Relaxed structures: Co2ZnO3

In Co2ZnO3, the spins of the Co atoms were started parallel, alternating in sign from one plane of Co to the next, or absent. Indices refer to the conventional cell of the ordered crystal (C2/m). The atoms, the lattice and the sizes of the moments relaxed in each state.

Co2ZnO3 (started in C2/m), spins alternating (010) planes, relaxed in PBE (VASP):
{"group": "I4/mmm", "cell": {"a": 2.946, "c": 13.606}, "sites": [["Co", "4e", 0, 0, 0.1678], ["O", "2a", 0, 0, 0], ["O", "4e", 0, 0, 0.3299], ["Zn", "2b", 0, 0, 0.5]]}

Co2ZnO3 (started in C2/m), no spin, relaxed in PBE (VASP):
{"group": "I4/mmm", "cell": {"a": 2.961, "c": 12.577}, "sites": [["Co", "4e", 0, 0, 0.1692], ["O", "2a", 0, 0, 0], ["O", "4e", 0, 0, 0.3257], ["Zn", "2b", 0, 0, 0.5]]}
